Zr4NiGa (P4/mcc)

This crystal was modelled from Zr4NiAl (P4/mcc) by replacing Al by Ga.

Structure relaxed by r2SCAN in a DFT program. Relaxed separately: the hybrid HSE06, PBEsol and the machine-learned potential MACE-MPA-0.

Computing times, on virtual CPUs of a shared AMD EPYC server
Method | k-points | One run
r2SCAN | 5×5×7 | 71 s on 1 CPU
PBEsol | 5×5×7 | 37 s on 1 CPU
HSE06 | 5×5×7 | 52 s on 8 CPUs
MACE-MPA-0 | n/a | under 1 s on 1 CPU
One run is the wall time to compute the 12-atom cell from scratch, at fixed geometry with those k-points, plus any analysis of its bands, orbitals and charges, which differs between methods.

The properties listed below are for a state with no moment on Ni. HSE06 tends to make a metal's bands too wide and its moments too large, so a GGA is often nearer to measurement. The density of states is a broadened average over interpolated bands, and can be 20% or more from the value at the Fermi level itself.

Tetragonal, P4/mcc (No. 124), with a = 6.617 Å, c = 5.322 Å
Ga 2c (1/2, 1/2, 1/4)
Ni 2a (0, 0, 1/4)
Zr 8m (0.152, 0.333, 0)

Property | Method and value
Formation energy (eV/atom) | r2SCAN gives −0.399, HSE06 gives −0.368, PBEsol gives −0.402, MACE-MPA-0 gives −0.380
Volume per atom (Å³) | r2SCAN gives 19.42, HSE06 gives 19.39, PBEsol gives 18.77, MACE-MPA-0 gives 19.56
Bulk modulus (GPa) | MACE-MPA-0 gives 108
Density of states within 0.4 eV of E_F (states/eV per atom) | r2SCAN gives 1.17, HSE06 gives 0.89, PBEsol gives 1.23

It has no band gap in r2SCAN, and the states at the Fermi level are mainly Zr d. It has none in HSE06 either.

At 0 K, r2SCAN finds almost no stiffness against one strain.